Relaxed structures: BaFe2S4

In BaFe2S4, every Ba atom was replaced by Ca, Sr or Pb. Each began in the structure of BaFe2S4, and the atoms and the lattice relaxed within its symmetry.

BaFe2S4 (I4/m), spin-polarized, relaxed in HSE06:
{"group": "I4/m", "cell": {"a": 7.809, "c": 5.543}, "sites": [["Ba", "2a", 0, 0, 0], ["Fe", "4d", 0, 0.5, 0.25], ["S", "8h", 0.1267, 0.6881, 0.5]]}

BaFe2S4 (I4/m), spin-polarized, relaxed in PBEsol:
{"group": "I4/m", "cell": {"a": 7.478, "c": 5.041}, "sites": [["Ba", "2a", 0, 0, 0], ["Fe", "4d", 0, 0.5, 0.25], ["S", "8h", 0.1134, 0.7029, 0.5]]}

BaFe2S4 (I4/m), spin-polarized, relaxed in HSE03:
{"group": "I4/m", "cell": {"a": 7.817, "c": 5.549}, "sites": [["Ba", "2a", 0, 0, 0], ["Fe", "4d", 0, 0.5, 0.25], ["S", "8h", 0.127, 0.6877, 0.5]]}

CaFe2S4 (I4/m), spin-polarized, unstable to distortion according to a learned potential, relaxed in PBEsol:
{"group": "I4/m", "cell": {"a": 7.175, "c": 5.134}, "sites": [["Ca", "2a", 0, 0, 0], ["Fe", "4d", 0, 0.5, 0.25], ["S", "8h", 0.142, 0.6947, 0.5]]}

CaFe2S4 (I4/m), spin-polarized, unstable to distortion according to a learned potential, relaxed in r2SCAN:
{"group": "I4/m", "cell": {"a": 7.467, "c": 5.605}, "sites": [["Ca", "2a", 0, 0, 0], ["Fe", "4d", 0, 0.5, 0.25], ["S", "8h", 0.1582, 0.6721, 0.5]]}

CaFe2S4 (I4/m), spin-polarized, unstable to distortion according to a learned potential, relaxed in HSE03:
{"group": "I4/m", "cell": {"a": 7.565, "c": 5.794}, "sites": [["Ca", "2a", 0, 0, 0], ["Fe", "4d", 0, 0.5, 0.25], ["S", "8h", 0.1626, 0.3369, 0]]}

SrFe2S4 (I4/m), spin-polarized, unstable to distortion according to a learned potential, relaxed in PBEsol:
{"group": "I4/m", "cell": {"a": 7.31, "c": 5.057}, "sites": [["Fe", "4d", 0, 0.5, 0.25], ["S", "8h", 0.124, 0.7026, 0.5], ["Sr", "2a", 0, 0, 0]]}

SrFe2S4 (I4/m), spin-polarized, unstable to distortion according to a learned potential, relaxed in r2SCAN:
{"group": "I4/m", "cell": {"a": 7.575, "c": 5.454}, "sites": [["Fe", "4d", 0, 0.5, 0.25], ["S", "8h", 0.1374, 0.6873, 0.5], ["Sr", "2a", 0, 0, 0]]}

SrFe2S4 (I4/m), spin-polarized, unstable to distortion according to a learned potential, relaxed in HSE03:
{"group": "I4/m", "cell": {"a": 7.663, "c": 5.677}, "sites": [["Fe", "4d", 0, 0.5, 0.25], ["S", "8h", 0.1454, 0.6772, 0.5], ["Sr", "2a", 0, 0, 0]]}

PbFe2S4 (I4/m), spin-polarized, unstable to distortion according to a learned potential, relaxed in PBEsol (doubtful: two programs disagree under PBEsol):
{"group": "I4/m", "cell": {"a": 7.291, "c": 5.083}, "sites": [["Fe", "4d", 0, 0.5, 0.25], ["Pb", "2a", 0, 0, 0], ["S", "8h", 0.1358, 0.6931, 0.5]]}

PbFe2S4 (I4/m), spin-polarized, unstable to distortion according to a learned potential, relaxed in r2SCAN (doubtful: two programs disagree under PBEsol):
{"group": "I4/m", "cell": {"a": 7.546, "c": 5.532}, "sites": [["Fe", "4d", 0, 0.5, 0.25], ["Pb", "2a", 0, 0, 0], ["S", "8h", 0.1471, 0.6793, 0.5]]}

PbFe2S4 (I4/m), spin-polarized, unstable to distortion according to a learned potential, relaxed in HSE03:
{"group": "I4/m", "cell": {"a": 7.638, "c": 5.736}, "sites": [["Fe", "4d", 0, 0.5, 0.25], ["Pb", "2a", 0, 0, 0], ["S", "8h", 0.1523, 0.6708, 0.5]]}

SrFe2S4 (I4/m), held on the lattice of BaFe2S4, spin-polarized, relaxed in HSE06:
{"group": "I4/m", "cell": {"a": 7.815, "c": 5.551}, "sites": [["Fe", "4d", 0, 0.5, 0.25], ["S", "8h", 0.1477, 0.6722, 0.5], ["Sr", "2a", 0, 0, 0]]}

SrFe2S4 (I4/m), held on the lattice of BaFe2S4, spin-polarized, relaxed in PBEsol:
{"group": "I4/m", "cell": {"a": 7.478, "c": 5.041}, "sites": [["Fe", "4d", 0, 0.5, 0.25], ["S", "8h", 0.1262, 0.697, 0.5], ["Sr", "2a", 0, 0, 0]]}

SrFe2S4 (I4/m), held on the lattice of BaFe2S4, spin-polarized, relaxed in r2SCAN:
{"group": "I4/m", "cell": {"a": 7.751, "c": 5.351}, "sites": [["Fe", "4d", 0, 0.5, 0.25], ["S", "8h", 0.1393, 0.6821, 0.5], ["Sr", "2a", 0, 0, 0]]}

SrFe2S4 (I4/m), held on the lattice of BaFe2S4, spin-polarized, relaxed in HSE03:
{"group": "I4/m", "cell": {"a": 7.818, "c": 5.551}, "sites": [["Fe", "4d", 0, 0.5, 0.25], ["S", "8h", 0.1478, 0.6722, 0.5], ["Sr", "2a", 0, 0, 0]]}
